Cubic NaSr4Ta3O12 from first principles

NaSr4Ta3O12 was built from NaBa4Ta3O12 (Im-3m) by replacing Ba by Sr.

Method
The geometry is from HSE06 (our DFT code, 420 eV cutoff) under symmetry constraints. Values from r2SCAN (our DFT code), the machine-learned potential MACE-MPA-0 and r2SCAN+rVV10 (our DFT code) follow a separate relaxation.

Computing times, on virtual CPUs of a shared AMD EPYC server
Method | k-points | One run
HSE06 (our DFT code) | 4×4×4 | 69 s on 4 CPUs
HSE06 (VASP) | 2×2×2 | not given
r2SCAN (our DFT code) | 4×4×4 | 54 s on 1 CPU
r2SCAN+rVV10 (our DFT code) | 4×4×4 | 38 s on 1 CPU
TM (VASP) | 4×4×4 | not given
B3PW91 (VASP) | 2×2×2 | not given
HSE06+BSE (VASP) | 4×4×4 | not given
MACE-MPA-0 | n/a | under 1 s on 1 CPU
One run is the wall time to compute the 20-atom cell from scratch, at fixed geometry with those k-points, plus any analysis of its bands, orbitals and charges, which differs between methods. Semilocal runs correct the energies, forces and stresses of HSE06 (VASP) for a coarse k-mesh, and a single run's time leaves them out. The time of a method with +BSE in its name includes its semilocal bands and screening, but not the run whose gap it borrows.

A machine-learned potential finds that this structure, once disturbed, distorts and gains at least 49 meV per atom.

Structure
data_NaSr4Ta3O12
_symmetry_space_group_name_H-M 'Im-3m'
_symmetry_Int_Tables_number 229
_cell_length_a 8.124
_cell_length_b 8.124
_cell_length_c 8.124
_cell_angle_alpha 90
_cell_angle_beta 90
_cell_angle_gamma 90
loop_
_atom_site_label
_atom_site_fract_x
_atom_site_fract_y
_atom_site_fract_z
O1 0 0.25 0.5
O2 0 0 0.2681
Na1 0 0 0
Sr1 0.25 0.25 0.25
Ta1 0 0 0.5

Na has 6 O at 2.18 Å; Ta has 6 O at 1.88 to 2.03 Å.

Stability
At 0 K, PBEsol in our DFT code finds it unstable, with imaginary vibration at the zone centre (down to 167i cm⁻¹).

Properties
Band gap (eV): HSE06 gives 4.73, r2SCAN gives 3.55, r2SCAN+rVV10 gives 3.52
Formation energy (eV/atom): HSE06 gives −2.948, r2SCAN gives −3.141, MACE-MPA-0 gives −3.022, r2SCAN+rVV10 gives −3.197
Volume per atom (Å³): HSE06 gives 13.41, r2SCAN gives 13.40, MACE-MPA-0 gives 13.86, r2SCAN+rVV10 gives 13.27
Bulk modulus (GPa): MACE-MPA-0 gives 129
Harmonic-mean electron mass (m_e): r2SCAN gives 0.774, r2SCAN+rVV10 gives 0.754
Shear modulus (GPa): MACE-MPA-0 gives 76

In HSE06 the gap is nearly direct; the conduction edge is mainly Ta d. Excitons were added by the Bethe-Salpeter equation (HSE06+BSE, in VASP), on PBEsol bands moved rigidly to the gap of HSE06. In tests, such excitons' binding energies lay up to 35% above those of published calculations. The ions are held still. In a polar crystal their screening weakens the real binding, at times severalfold if it is well under 1 eV. The equation's k-mesh and limited bands can put its refractive index 5% off, or 10% near the absorption edge. HSE06's gap is often 1 to 3 eV too narrow in a wide-gap crystal, and about 1 eV in a thin film, which puts the excitons too low by as much, and an index up to 15% too high. In HSE06+BSE, the lowest direct exciton's binding energy is 0.78 eV, the lowest bright exciton's energy is 4.15 eV and the mean refractive index at 589 nm is 2.16. The binding energy counts from the smallest direct gap, and that exciton is dark or weak.